Relaxed structures: Zr2PtNiSi4

Biaxial strain was applied to Zr2PtNiSi4 in the (001) plane. Positive strain is tensile. Indices refer to the conventional cell of the ordered crystal (Pm). The atoms and the rest of the lattice relaxed, so that the only stress is the imposed one.

Zr2PtNiSi4 (Pm), -2% biaxial strain in the (001) plane, relaxed in PBE (VASP):
{"group": "Pm", "cell": {"a": 5.2, "b": 3.896, "c": 5.928, "beta": 91.17}, "sites": [["Ni", "1a", 0.8707, 0, 0.1503], ["Pt", "1b", 0.3611, 0.5, 0.3539], ["Si", "1a", 0.1267, 0, 0.5094], ["Si", "1a", 0.3648, 0, 0.0913], ["Si", "1b", 0.6552, 0.5, 0.9964], ["Si", "1b", 0.8533, 0.5, 0.3903], ["Zr", "1a", 0.6338, 0, 0.6712], ["Zr", "1b", 0.1343, 0.5, 0.8372]]}

Zr2PtNiSi4 (Pm), -1% biaxial strain in the (001) plane, relaxed in PBE (VASP):
{"group": "Pm", "cell": {"a": 5.253, "b": 3.936, "c": 5.856, "beta": 90.97}, "sites": [["Ni", "1a", 0.8647, 0, 0.1515], ["Pt", "1b", 0.3598, 0.5, 0.3546], ["Si", "1a", 0.128, 0, 0.5096], ["Si", "1a", 0.3663, 0, 0.0934], ["Si", "1b", 0.6542, 0.5, 0.9945], ["Si", "1b", 0.8561, 0.5, 0.3885], ["Zr", "1a", 0.6361, 0, 0.667], ["Zr", "1b", 0.1347, 0.5, 0.8409]]}

Zr2PtNiSi4 (Pm), +1% biaxial strain in the (001) plane, relaxed in PBE (VASP):
{"group": "Pm", "cell": {"a": 5.36, "b": 4.015, "c": 5.73, "beta": 90.89}, "sites": [["Ni", "1a", 0.8534, 0, 0.1527], ["Pt", "1b", 0.3554, 0.5, 0.3563], ["Si", "1a", 0.1291, 0, 0.5095], ["Si", "1a", 0.373, 0, 0.0976], ["Si", "1b", 0.653, 0.5, 0.9911], ["Si", "1b", 0.8611, 0.5, 0.3855], ["Zr", "1a", 0.6393, 0, 0.6601], ["Zr", "1b", 0.1356, 0.5, 0.8474]]}

Zr2PtNiSi4 (Pm), +2% biaxial strain in the (001) plane, relaxed in PBE (VASP):
{"group": "Pm", "cell": {"a": 5.413, "b": 4.055, "c": 5.672, "beta": 90.92}, "sites": [["Ni", "1a", 0.8483, 0, 0.1529], ["Pt", "1b", 0.353, 0.5, 0.3572], ["Si", "1a", 0.1291, 0, 0.509], ["Si", "1a", 0.3774, 0, 0.0998], ["Si", "1b", 0.6524, 0.5, 0.9896], ["Si", "1b", 0.8637, 0.5, 0.3842], ["Zr", "1a", 0.6404, 0, 0.6571], ["Zr", "1b", 0.1357, 0.5, 0.8502]]}

Zr2PtNiSi4 (Pm), +2% biaxial strain in the (001) plane, other dimensions held, relaxed in PBE (VASP):
{"group": "Pm", "cell": {"a": 5.413, "b": 4.055, "c": 5.79, "beta": 90.91}, "sites": [["Ni", "1a", 0.8469, 0, 0.1539], ["Pt", "1b", 0.3512, 0.5, 0.356], ["Si", "1a", 0.1305, 0, 0.5098], ["Si", "1a", 0.3759, 0, 0.0995], ["Si", "1b", 0.6552, 0.5, 0.9899], ["Si", "1b", 0.8608, 0.5, 0.3843], ["Zr", "1a", 0.6411, 0, 0.6587], ["Zr", "1b", 0.1384, 0.5, 0.8481]]}
